Relaxed structures: Ta2Co3Al3

In Ta2Co3Al3, a fraction x of the Co atoms was replaced by Ir. Every composition used one cell of 16 atoms with 6 of these sites, and the atoms and the lattice relaxed.

Ta2Co3Al3 (P-4m2), spin-polarized, relaxed in PBEsol (VASP):
{"group": "P-4m2", "cell": {"a": 3.727, "c": 7.747}, "sites": [["Al", "1c", 0.5, 0.5, 0.5], ["Al", "2g", 0, 0.5, 0.757], ["Co", "1b", 0.5, 0.5, 0], ["Co", "2g", 0, 0.5, 0.2497], ["Ta", "1a", 0, 0, 0], ["Ta", "1d", 0, 0, 0.5]]}

Ta2Ir3Al3 (P-4m2), relaxed in PBEsol (VASP):
{"group": "P-4m2", "cell": {"a": 3.937, "c": 7.728}, "sites": [["Al", "1c", 0.5, 0.5, 0.5], ["Al", "2g", 0, 0.5, 0.7612], ["Ir", "1b", 0.5, 0.5, 0], ["Ir", "2g", 0, 0.5, 0.2685], ["Ta", "1a", 0, 0, 0], ["Ta", "1d", 0, 0, 0.5]]}
